Relaxed structures: TiPdSi2

Biaxial strain was applied to TiPdSi2 in the (100) plane. Positive strain is tensile. Indices refer to the conventional cell of the ordered crystal (P21/m). The atoms and the rest of the lattice relaxed, so that the only stress is the imposed one.

TiPdSi2 (P21/m), -1.6% biaxial strain in the (100) plane, relaxed in PBE (VASP):
{"group": "P2_1/m", "cell": {"a": 5.007, "b": 3.488, "c": 6.869, "beta": 94.29}, "sites": [["Pd", "2e", 0.1132, 0.75, 0.1656], ["Si", "2e", 0.1313, 0.25, 0.4354], ["Si", "2e", 0.3528, 0.25, 0.9588], ["Ti", "2e", 0.3816, 0.75, 0.6769]]}

TiPdSi2 (P21/m), -0.8% biaxial strain in the (100) plane, relaxed in PBE (VASP):
{"group": "P2_1/m", "cell": {"a": 4.959, "b": 3.516, "c": 6.925, "beta": 94.0}, "sites": [["Pd", "2e", 0.1161, 0.75, 0.1663], ["Si", "2e", 0.1323, 0.25, 0.4357], ["Si", "2e", 0.353, 0.25, 0.9583], ["Ti", "2e", 0.3799, 0.75, 0.6786]]}

TiPdSi2 (P21/m), +0.8% biaxial strain in the (100) plane, relaxed in PBE (VASP):
{"group": "P2_1/m", "cell": {"a": 4.871, "b": 3.573, "c": 7.037, "beta": 93.37}, "sites": [["Pd", "2e", 0.1219, 0.75, 0.1683], ["Si", "2e", 0.1346, 0.25, 0.4373], ["Si", "2e", 0.3528, 0.25, 0.9582], ["Ti", "2e", 0.3763, 0.75, 0.6824]]}

TiPdSi2 (P21/m), +1.6% biaxial strain in the (100) plane, relaxed in PBE (VASP):
{"group": "P2_1/m", "cell": {"a": 4.83, "b": 3.601, "c": 7.093, "beta": 93.06}, "sites": [["Pd", "2e", 0.1244, 0.75, 0.1696], ["Si", "2e", 0.1358, 0.25, 0.4386], ["Si", "2e", 0.3522, 0.25, 0.9587], ["Ti", "2e", 0.3746, 0.75, 0.6843]]}

TiPdSi2 (P21/m), +1.6% biaxial strain in the (100) plane, other dimensions held, relaxed in PBE (VASP):
{"group": "P2_1/m", "cell": {"a": 4.914, "b": 3.601, "c": 7.092, "beta": 93.74}, "sites": [["Pd", "2e", 0.1205, 0.75, 0.1674], ["Si", "2e", 0.1332, 0.25, 0.4362], ["Si", "2e", 0.3536, 0.25, 0.958], ["Ti", "2e", 0.3774, 0.75, 0.6823]]}
